Relaxed structures: WMoC

Films of WMoC with (010) faces were cut to different thicknesses. Each has the bulk's composition, and bare surfaces. Indices refer to the conventional cell of the ordered crystal (P21212). The in-plane lattice was held at the bulk's, and all atoms relaxed.

The (010) surface of WMoC (P21212), 5.2 Å film, relaxed in PBE (VASP):
12
Lattice="6.0868 0 0 0 4.747 0 0 0 17.3886" pbc="T T F"
W 0.761 3.558 6.841
Mo 3.809 3.558 6.799
C 5.323 0.167 7.233
C 2.28 2.218 7.252
W 0.787 1.159 8.248
Mo 3.828 1.209 8.229
W 5.3 3.532 9.141
Mo 2.259 3.582 9.16
C 3.806 4.591 10.137
C 0.763 2.54 10.156
W 5.326 1.184 10.548
Mo 2.278 1.185 10.59

The (010) surface of WMoC (P21212), 7.8 Å film, relaxed in PBE (VASP):
18
Lattice="6.0868 0 0 0 4.747 0 0 0 20.0016" pbc="T T F"
W 0.72 3.521 6.816
Mo 3.774 3.616 6.775
C 2.302 2.23 7.249
C 5.338 0.172 7.256
W 0.825 1.152 8.257
Mo 3.862 1.246 8.258
W 5.291 3.538 9.114
Mo 2.247 3.607 9.125
C 3.797 0 10.001
C 0.763 2.374 10.001
Mo 2.247 1.14 10.876
W 5.291 1.209 10.887
Mo 3.862 3.501 11.744
W 0.825 3.595 11.745
C 5.338 4.575 12.745
C 2.302 2.517 12.752
Mo 3.774 1.131 13.227
W 0.72 1.226 13.186

The (010) surface of WMoC (P21212), 10.5 Å film, relaxed in PBE (VASP):
24
Lattice="6.0868 0 0 0 4.747 0 0 0 22.6145" pbc="T T F"
W 0.706 3.516 6.813
Mo 3.734 3.623 6.772
C 5.318 0.166 7.248
C 2.285 2.219 7.242
W 0.803 1.153 8.257
Mo 3.84 1.236 8.264
W 5.297 3.547 9.097
Mo 2.255 3.587 9.105
C 0.768 2.371 10.004
C 3.799 4.735 10.001
Mo 2.255 1.128 10.857
W 5.304 1.201 10.857
Mo 3.832 3.501 11.758
W 0.783 3.574 11.757
C 2.288 2.361 12.613
C 5.318 4.745 12.611
W 0.79 1.173 13.518
Mo 3.832 1.214 13.51
W 5.284 3.527 14.357
Mo 2.247 3.61 14.35
C 0.769 2.539 15.366
C 3.802 4.592 15.372
W 5.381 1.143 15.801
Mo 2.353 1.25 15.843
